Relaxed structures: Mg2CdO3

In Mg2CdO3, a fraction x of the Cd atoms was replaced by Zn. Every composition used one cell of 12 atoms with 2 of these sites, and the atoms and the lattice relaxed.

Mg2CdO3 (started in P-3m1), relaxed in LDA (CP2K):
{"group": "C2/m", "cell": {"a": 5.315, "b": 3.07, "c": 7.666, "beta": 90.01}, "sites": [["Cd", "2a", 0, 0, 0], ["Mg", "4i", 0.1678, 0.5, 0.6567], ["O", "2c", 0, 0, 0.5], ["O", "4i", 0.166, 0.5, 0.1943]]}

Mg4ZnCdO6 (C2/m), relaxed in LDA (CP2K):
{"group": "C2/m", "cell": {"a": 15.821, "b": 3.027, "c": 5.26, "beta": 109.23}, "sites": [["Cd", "2d", 0, 0.5, 0.5], ["Mg", "4i", 0.1689, 0, 0.8383], ["Mg", "4i", 0.1698, 0.5, 0.335], ["O", "4i", 0.088, 0.5, 0.9361], ["O", "4i", 0.0945, 0, 0.4167], ["O", "4i", 0.249, 0.5, 0.7531], ["Zn", "2a", 0, 0, 0]]}
